Relaxed structures: CaBiF6

In CaBiF6, every Ca atom was replaced by Mg or Ba. Each began in the structure of CaBiF6, and the atoms and the lattice relaxed within its symmetry.

CaBiF6 (C2/m), unstable to distortion according to a learned potential, relaxed in rev-vdW-DF2 (VASP):
{"group": "C2/m", "cell": {"a": 5.646, "b": 8.362, "c": 5.616, "beta": 101.16}, "sites": [["Bi", "2d", 0, 0.5, 0.5], ["Ca", "2a", 0, 0, 0], ["F", "4i", 0.23, 0, 0.7216], ["F", "8j", 0.2205, 0.3368, 0.7509]]}

CaBiF6 (C2/m), unstable to distortion according to a learned potential, relaxed in LDA (SIESTA):
{"group": "C2/m", "cell": {"a": 5.481, "b": 7.593, "c": 5.408, "beta": 99.22}, "sites": [["Bi", "2d", 0, 0.5, 0.5], ["Ca", "2a", 0, 0, 0], ["F", "4i", 0.181, 0, 0.6742], ["F", "8j", 0.1946, 0.3262, 0.782]]}

MgBiF6 (C2/m), relaxed in rev-vdW-DF2 (VASP):
{"group": "C2/m", "cell": {"a": 5.291, "b": 8.349, "c": 5.233, "beta": 102.58}, "sites": [["Bi", "2d", 0, 0.5, 0.5], ["F", "4i", 0.2406, 0.5, 0.2183], ["F", "8j", 0.2227, 0.157, 0.2498], ["Mg", "2a", 0, 0, 0]]}

MgBiF6 (C2/m), relaxed in LDA (SIESTA):
{"group": "C2/m", "cell": {"a": 5.185, "b": 7.604, "c": 5.117, "beta": 101.13}, "sites": [["Bi", "2d", 0, 0.5, 0.5], ["F", "4i", 0.2087, 0.5, 0.1805], ["F", "8j", 0.2005, 0.168, 0.2667], ["Mg", "2a", 0, 0, 0]]}

BaBiF6 (started in C2/m), unstable to distortion according to a learned potential, relaxed in rev-vdW-DF2 (VASP) (doubtful: it relaxed to a cell whose proportions differ from the given one's by over 8%):
{"group": "R-3m", "cell": {"a": 7.671, "c": 7.72}, "sites": [["Ba", "3a", 0, 0, 0], ["Bi", "3b", 0, 0, 0.5], ["F", "18h", 0.0873, 0.5437, 0.3494]]}

BaBiF6 (C2/m), unstable to distortion according to a learned potential, relaxed in LDA (SIESTA):
{"group": "C2/m", "cell": {"a": 6.593, "b": 7.406, "c": 4.96, "beta": 100.01}, "sites": [["Ba", "2a", 0, 0, 0], ["Bi", "2d", 0, 0.5, 0.5], ["F", "4i", 0.1848, 0, 0.5561], ["F", "8j", 0.1295, 0.3144, 0.8151]]}

BaBiF6 (C2/m), held on the lattice of CaBiF6, relaxed in r2SCAN+D3(BJ) (VASP):
{"group": "C2/m", "cell": {"a": 5.599, "b": 8.167, "c": 5.575, "beta": 100.71}, "sites": [["Ba", "2a", 0, 0, 0], ["Bi", "2d", 0, 0.5, 0.5], ["F", "4i", 0.1838, 0, 0.6376], ["F", "8j", 0.136, 0.321, 0.7735]]}

BaBiF6 (C2/m), held on the lattice of CaBiF6, relaxed in rev-vdW-DF2 (VASP):
{"group": "C2/m", "cell": {"a": 5.646, "b": 8.362, "c": 5.617, "beta": 101.2}, "sites": [["Ba", "2a", 0, 0, 0], ["Bi", "2d", 0, 0.5, 0.5], ["F", "4i", 0.1861, 0, 0.6426], ["F", "8j", 0.1422, 0.3231, 0.7717]]}

BaBiF6 (C2/m), held on the lattice of CaBiF6, relaxed in LDA (SIESTA):
{"group": "C2/m", "cell": {"a": 5.483, "b": 7.582, "c": 5.406, "beta": 99.14}, "sites": [["Ba", "2a", 0, 0, 0], ["Bi", "2d", 0, 0.5, 0.5], ["F", "4i", 0.1711, 0, 0.6245], ["F", "8j", 0.1303, 0.3124, 0.789]]}
